Relaxed structures: Al3NPAs

Hydrostatic pressure was applied to Al3NPAs. The atoms and the lattice relaxed at each pressure.

Al3NPAs (Imm2), relaxed in r2SCAN (VASP):
{"group": "Imm2", "cell": {"a": 3.676, "b": 3.679, "c": 15.146}, "sites": [["Al", "2b", 0, 0.5, 0.3085], ["Al", "2b", 0, 0.5, 0.6957], ["Al", "2b", 0, 0.5, 0.9958], ["As", "2a", 0, 0, 0.0954], ["N", "2a", 0, 0, 0.7524], ["P", "2a", 0, 0, 0.4022]]}

Al3NPAs (Imm2), relaxed in LDA (GPAW):
{"group": "Imm2", "cell": {"a": 3.661, "b": 3.665, "c": 14.932}, "sites": [["Al", "2a", 0, 0, 0.307], ["Al", "2a", 0, 0, 0.6973], ["Al", "2a", 0, 0, 0.9957], ["As", "2b", 0, 0.5, 0.0961], ["N", "2b", 0, 0.5, 0.7525], ["P", "2b", 0, 0.5, 0.4014]]}

Al3NPAs (Imm2), relaxed in r2SCAN-L (VASP):
{"group": "Imm2", "cell": {"a": 3.665, "b": 3.67, "c": 15.179}, "sites": [["Al", "2b", 0, 0.5, 0.3091], ["Al", "2b", 0, 0.5, 0.6953], ["Al", "2b", 0, 0.5, 0.9956], ["As", "2a", 0, 0, 0.0951], ["N", "2a", 0, 0, 0.7526], ["P", "2a", 0, 0, 0.4023]]}

Al3NPAs (Imm2), relaxed in BLYP (SIESTA):
{"group": "Imm2", "cell": {"a": 3.759, "b": 3.762, "c": 15.696}, "sites": [["Al", "2b", 0, 0.5, 0.3114], ["Al", "2b", 0, 0.5, 0.6928], ["Al", "2b", 0, 0.5, 0.9957], ["As", "2a", 0, 0, 0.0942], ["N", "2a", 0, 0, 0.7524], ["P", "2a", 0, 0, 0.4034]]}

Al3NPAs (Imm2), at 2.5 GPa, relaxed in r2SCAN (VASP):
{"group": "Imm2", "cell": {"a": 3.655, "b": 3.658, "c": 14.982}, "sites": [["Al", "2b", 0, 0.5, 0.3078], ["Al", "2b", 0, 0.5, 0.6964], ["Al", "2b", 0, 0.5, 0.9958], ["As", "2a", 0, 0, 0.0957], ["N", "2a", 0, 0, 0.7524], ["P", "2a", 0, 0, 0.4019]]}

Al3NPAs (Imm2), at 2.5 GPa, relaxed in PBEsol (Quantum ESPRESSO):
{"group": "Imm2", "cell": {"a": 3.667, "b": 3.672, "c": 14.832}, "sites": [["Al", "2a", 0, 0, 0.3063], ["Al", "2a", 0, 0, 0.6983], ["Al", "2a", 0, 0, 0.9955], ["As", "2b", 0, 0.5, 0.0963], ["N", "2b", 0, 0.5, 0.7527], ["P", "2b", 0, 0.5, 0.401]]}

Al3NPAs (Imm2), at 2.5 GPa, relaxed in LDA (GPAW):
{"group": "Imm2", "cell": {"a": 3.642, "b": 3.646, "c": 14.746}, "sites": [["Al", "2b", 0, 0.5, 0.3062], ["Al", "2b", 0, 0.5, 0.6981], ["Al", "2b", 0, 0.5, 0.9957], ["As", "2a", 0, 0, 0.0964], ["N", "2a", 0, 0, 0.7525], ["P", "2a", 0, 0, 0.4011]]}

Al3NPAs (Imm2), at 2.5 GPa, relaxed in r2SCAN-L (VASP):
{"group": "Imm2", "cell": {"a": 3.643, "b": 3.648, "c": 15.006}, "sites": [["Al", "2b", 0, 0.5, 0.3083], ["Al", "2b", 0, 0.5, 0.6961], ["Al", "2b", 0, 0.5, 0.9956], ["As", "2a", 0, 0, 0.0954], ["N", "2a", 0, 0, 0.7526], ["P", "2a", 0, 0, 0.402]]}

Al3NPAs (Imm2), at 2.5 GPa, relaxed in BLYP (SIESTA):
{"group": "Imm2", "cell": {"a": 3.728, "b": 3.73, "c": 15.512}, "sites": [["Al", "2a", 0, 0, 0.3108], ["Al", "2a", 0, 0, 0.6935], ["Al", "2a", 0, 0, 0.9957], ["As", "2b", 0, 0.5, 0.0945], ["N", "2b", 0, 0.5, 0.7524], ["P", "2b", 0, 0.5, 0.4031]]}

Al3NPAs (Imm2), at 5 GPa, relaxed in r2SCAN (VASP):
{"group": "Imm2", "cell": {"a": 3.636, "b": 3.639, "c": 14.822}, "sites": [["Al", "2a", 0, 0, 0.3071], ["Al", "2a", 0, 0, 0.6972], ["Al", "2a", 0, 0, 0.9957], ["As", "2b", 0, 0.5, 0.0959], ["N", "2b", 0, 0.5, 0.7524], ["P", "2b", 0, 0.5, 0.4016]]}

Al3NPAs (Imm2), at 5 GPa, relaxed in PBEsol (Quantum ESPRESSO):
{"group": "Imm2", "cell": {"a": 3.65, "b": 3.656, "c": 14.637}, "sites": [["Al", "2a", 0, 0, 0.3054], ["Al", "2a", 0, 0, 0.6993], ["Al", "2a", 0, 0, 0.9954], ["As", "2b", 0, 0.5, 0.0966], ["N", "2b", 0, 0.5, 0.7527], ["P", "2b", 0, 0.5, 0.4006]]}

Al3NPAs (Imm2), at 5 GPa, relaxed in LDA (GPAW):
{"group": "Imm2", "cell": {"a": 3.626, "b": 3.631, "c": 14.562}, "sites": [["Al", "2a", 0, 0, 0.3054], ["Al", "2a", 0, 0, 0.6991], ["Al", "2a", 0, 0, 0.9957], ["As", "2b", 0, 0.5, 0.0967], ["N", "2b", 0, 0.5, 0.7525], ["P", "2b", 0, 0.5, 0.4007]]}

Al3NPAs (Imm2), at 5 GPa, relaxed in r2SCAN-L (VASP):
{"group": "Imm2", "cell": {"a": 3.624, "b": 3.628, "c": 14.855}, "sites": [["Al", "2a", 0, 0, 0.3077], ["Al", "2a", 0, 0, 0.6968], ["Al", "2a", 0, 0, 0.9956], ["As", "2b", 0, 0.5, 0.0956], ["N", "2b", 0, 0.5, 0.7526], ["P", "2b", 0, 0.5, 0.4017]]}

Al3NPAs (Imm2), at 5 GPa, relaxed in BLYP (SIESTA):
{"group": "Imm2", "cell": {"a": 3.701, "b": 3.703, "c": 15.346}, "sites": [["Al", "2b", 0, 0.5, 0.3102], ["Al", "2b", 0, 0.5, 0.6941], ["Al", "2b", 0, 0.5, 0.9957], ["As", "2a", 0, 0, 0.0948], ["N", "2a", 0, 0, 0.7524], ["P", "2a", 0, 0, 0.4029]]}

Al3NPAs (Imm2), at 7.5 GPa, relaxed in r2SCAN (VASP):
{"group": "Imm2", "cell": {"a": 3.62, "b": 3.623, "c": 14.663}, "sites": [["Al", "2b", 0, 0.5, 0.3064], ["Al", "2b", 0, 0.5, 0.6979], ["Al", "2b", 0, 0.5, 0.9957], ["As", "2a", 0, 0, 0.0962], ["N", "2a", 0, 0, 0.7525], ["P", "2a", 0, 0, 0.4013]]}

Al3NPAs (Imm2), at 7.5 GPa, relaxed in PBEsol (Quantum ESPRESSO):
{"group": "Imm2", "cell": {"a": 3.637, "b": 3.644, "c": 14.437}, "sites": [["Al", "2a", 0, 0, 0.3044], ["Al", "2a", 0, 0, 0.7004], ["Al", "2a", 0, 0, 0.9954], ["As", "2b", 0, 0.5, 0.097], ["N", "2b", 0, 0.5, 0.7527], ["P", "2b", 0, 0.5, 0.4001]]}

Al3NPAs (Imm2), at 7.5 GPa, relaxed in LDA (GPAW):
{"group": "Imm2", "cell": {"a": 3.614, "b": 3.619, "c": 14.374}, "sites": [["Al", "2b", 0, 0.5, 0.3044], ["Al", "2b", 0, 0.5, 0.7001], ["Al", "2b", 0, 0.5, 0.9956], ["As", "2a", 0, 0, 0.0971], ["N", "2a", 0, 0, 0.7525], ["P", "2a", 0, 0, 0.4003]]}

Al3NPAs (Imm2), at 7.5 GPa, relaxed in r2SCAN-L (VASP):
{"group": "Imm2", "cell": {"a": 3.606, "b": 3.61, "c": 14.715}, "sites": [["Al", "2a", 0, 0, 0.3072], ["Al", "2a", 0, 0, 0.6973], ["Al", "2a", 0, 0, 0.9955], ["As", "2b", 0, 0.5, 0.0958], ["N", "2b", 0, 0.5, 0.7526], ["P", "2b", 0, 0.5, 0.4015]]}

Al3NPAs (Imm2), at 7.5 GPa, relaxed in BLYP (SIESTA):
{"group": "Imm2", "cell": {"a": 3.677, "b": 3.679, "c": 15.182}, "sites": [["Al", "2a", 0, 0, 0.3095], ["Al", "2a", 0, 0, 0.6948], ["Al", "2a", 0, 0, 0.9956], ["As", "2b", 0, 0.5, 0.095], ["N", "2b", 0, 0.5, 0.7524], ["P", "2b", 0, 0.5, 0.4026]]}

Al3NPAs (Imm2), at 10 GPa, relaxed in r2SCAN (VASP):
{"group": "Imm2", "cell": {"a": 3.607, "b": 3.61, "c": 14.503}, "sites": [["Al", "2b", 0, 0.5, 0.3056], ["Al", "2b", 0, 0.5, 0.6988], ["Al", "2b", 0, 0.5, 0.9957], ["As", "2a", 0, 0, 0.0965], ["N", "2a", 0, 0, 0.7525], ["P", "2a", 0, 0, 0.4009]]}

Al3NPAs (Imm2), at 10 GPa, relaxed in PBEsol (Quantum ESPRESSO):
{"group": "Imm2", "cell": {"a": 3.627, "b": 3.635, "c": 14.228}, "sites": [["Al", "2b", 0, 0.5, 0.3033], ["Al", "2b", 0, 0.5, 0.7016], ["Al", "2b", 0, 0.5, 0.9953], ["As", "2a", 0, 0, 0.0975], ["N", "2a", 0, 0, 0.7528], ["P", "2a", 0, 0, 0.3996]]}

Al3NPAs (Imm2), at 10 GPa, relaxed in LDA (GPAW):
{"group": "Imm2", "cell": {"a": 3.604, "b": 3.61, "c": 14.178}, "sites": [["Al", "2a", 0, 0, 0.3034], ["Al", "2a", 0, 0, 0.7012], ["Al", "2a", 0, 0, 0.9956], ["As", "2b", 0, 0.5, 0.0975], ["N", "2b", 0, 0.5, 0.7526], ["P", "2b", 0, 0.5, 0.3998]]}

Al3NPAs (Imm2), at 10 GPa, relaxed in r2SCAN-L (VASP):
{"group": "Imm2", "cell": {"a": 3.59, "b": 3.594, "c": 14.582}, "sites": [["Al", "2a", 0, 0, 0.3067], ["Al", "2a", 0, 0, 0.6979], ["Al", "2a", 0, 0, 0.9955], ["As", "2b", 0, 0.5, 0.096], ["N", "2b", 0, 0.5, 0.7526], ["P", "2b", 0, 0.5, 0.4013]]}

Al3NPAs (Imm2), at 10 GPa, relaxed in BLYP (SIESTA):
{"group": "Imm2", "cell": {"a": 3.657, "b": 3.658, "c": 15.026}, "sites": [["Al", "2b", 0, 0.5, 0.3089], ["Al", "2b", 0, 0.5, 0.6954], ["Al", "2b", 0, 0.5, 0.9956], ["As", "2a", 0, 0, 0.0953], ["N", "2a", 0, 0, 0.7524], ["P", "2a", 0, 0, 0.4024]]}
